Zr12Ir2Te3Se (P-6)

This crystal was built from Zr6IrTe2 (P-62m) by replacing 25% of the Te by Se in an ordered pattern.

How was it computed?
VASP relaxed the cell in r2SCAN, with PBE PAW potentials (Se, Zr_sv, Te, Ir), a 450 eV cutoff, Gaussian smearing of 0.1 eV. A copy was also relaxed with PBEsol (VASP) and the machine-learned potential PET-OMat-S.

Computing times, on virtual CPUs of a shared Intel Xeon server
Method | k-points | One run
r2SCAN (VASP) | 5×5×5 | not given
r2SCAN (GPAW) | 5×5×5 | 15 min on 8 CPUs
PBEsol (VASP) | 5×5×5 | not given
PET-OMat-S | n/a | under 1 s on 1 CPU
One run is the wall time to compute the 18-atom cell from scratch, at fixed geometry with those k-points, plus any analysis of its bands, orbitals and charges, which differs between methods.

The density of states is a broadened average over interpolated bands, and can be 20% or more from the value at the Fermi level itself. The k-mesh alone can make changes of about 3% in the density of states, so its trend here is hardly resolved.

Where are the atoms?
The crystal is hexagonal, P-6 (No. 174), with a = 7.760 Å, c = 7.377 Å. Its sites are Zr 6l (0.4133, 0.0074, 0.255), 3k (0.2544, 0.2489, 1/2), 3j (0.2473, 0.2468, 0); Se 1f (2/3, 1/3, 1/2); Te 1e (2/3, 1/3, 0), 1d (1/3, 2/3, 1/2), 1c (1/3, 2/3, 0); Ir 2g (0, 0, 0.253).

What does the calculation predict?
Method | Formation energy (eV/atom) | Volume per atom (Å³) | Bulk modulus (GPa) | Density of states within 0.4 eV of E_F (states/eV per atom)
r2SCAN | −0.820 | 21.37 | n/a | 0.63
PBEsol | −0.777 | 20.71 | n/a | 0.70
PET-OMat-S | −0.688 | 21.53 | 109 | n/a

It has no band gap in r2SCAN, and the states at the Fermi level are mainly Zr d.

What is known of its stability?
At 0 K, PET-OMat-S finds no imaginary vibration at the zone centre. Its r2SCAN energy of mixing from Zr6IrTe2 and Zr6IrSe2 in the P-62m structure is +6 meV/atom.